Relaxed structures: Fe5CoNi4

The amount of Zn in Fe5CoNi4 was varied, by putting it in place of one Fe atom (site 2 of 3) in cells of 20 and 10 atoms. In each cell the atoms and the lattice relaxed.

Fe5CoNi4 (P4/mmm), spin-polarized, relaxed in PBEsol:
{"group": "P4/mmm", "cell": {"a": 2.471, "c": 17.638}, "sites": [["Co", "1c", 0.5, 0.5, 0], ["Fe", "1b", 0, 0, 0.5], ["Fe", "2g", 0, 0, 0.0995], ["Fe", "2g", 0, 0, 0.2998], ["Ni", "2h", 0.5, 0.5, 0.1996], ["Ni", "2h", 0.5, 0.5, 0.3997]]}

Zn substituting for Fe (site 2 of 3) in Fe5CoNi4 (P4/mmm), 10% Zn, spin-polarized, relaxed in PBEsol:
20
Lattice="-2.4889 2.4889 0 -2.4889 -2.4889 0 2.4889 0 17.5006" pbc="T T T"
Co -1.244 -1.244 -0.002
Co -1.244 1.244 -0.002
Fe -2.489 0 1.742
Fe 0 0 1.75
Ni -1.244 -1.244 3.492
Ni -1.244 1.244 3.492
Fe -2.489 0 5.249
Fe 0 0 5.25
Ni -1.244 -1.244 6.997
Ni -1.244 1.244 6.997
Fe -2.489 0 8.75
Fe 0 0 8.752
Ni -1.244 -1.244 10.506
Ni -1.244 1.244 10.506
Fe -2.489 0 12.241
Fe 0 0 12.264
Ni -1.244 -1.244 13.992
Ni -1.244 1.244 13.992
Zn 0 0 15.73
Fe -2.489 0 15.806

Zn substituting for Fe (site 2 of 3) in Fe5CoNi4 (P4/mmm), 10% Zn, spin-polarized, relaxed in r2SCAN:
20
Lattice="-2.5253 2.5253 0 -2.5253 -2.5253 0 2.5253 0 17.6342" pbc="T T T"
Fe -2.525 0 1.821
Fe 0 0 1.768
Ni -1.263 -1.263 3.547
Ni -1.263 1.263 3.547
Fe -2.525 0 5.305
Fe 0 0 5.305
Ni -1.263 -1.263 7.064
Ni -1.263 1.263 7.064
Fe -2.525 0 8.821
Fe 0 0 8.823
Ni -1.263 -1.263 10.58
Ni -1.263 1.263 10.58
Fe -2.525 0 12.326
Fe 0 0 12.346
Ni -1.263 -1.263 14.094
Ni -1.263 1.263 14.094
Zn 0 0 15.805
Fe -2.525 0 15.884
Co -1.263 -1.263 17.602
Co -1.263 1.263 17.602

Zn substituting for Fe (site 2 of 3) in Fe5CoNi4 (P4/mmm), 20% Zn, spin-polarized, relaxed in PBEsol:
10
Lattice="2.4946 0 0 0 2.4946 0 0 0 17.4819" pbc="T T T"
Co 1.247 1.247 0.072
Fe 0 0 1.749
Ni 1.247 1.247 3.493
Fe 0 0 5.242
Ni 1.247 1.247 6.985
Fe 0 0 8.735
Ni 1.247 1.247 10.485
Fe 0 0 12.227
Ni 1.247 1.247 13.941
Zn 0 0 15.741

Zn substituting for Fe (site 2 of 3) in Fe5CoNi4 (P4/mmm), 20% Zn, spin-polarized, relaxed in r2SCAN:
10
Lattice="2.5289 0 0 0 2.5289 0 0 0 17.6834" pbc="T T T"
Co 1.264 1.264 0.025
Fe 0 0 1.828
Ni 1.264 1.264 3.583
Fe 0 0 5.333
Ni 1.264 1.264 7.085
Fe 0 0 8.843
Ni 1.264 1.264 10.6
Fe 0 0 12.347
Ni 1.264 1.264 14.083
Zn 0 0 15.848
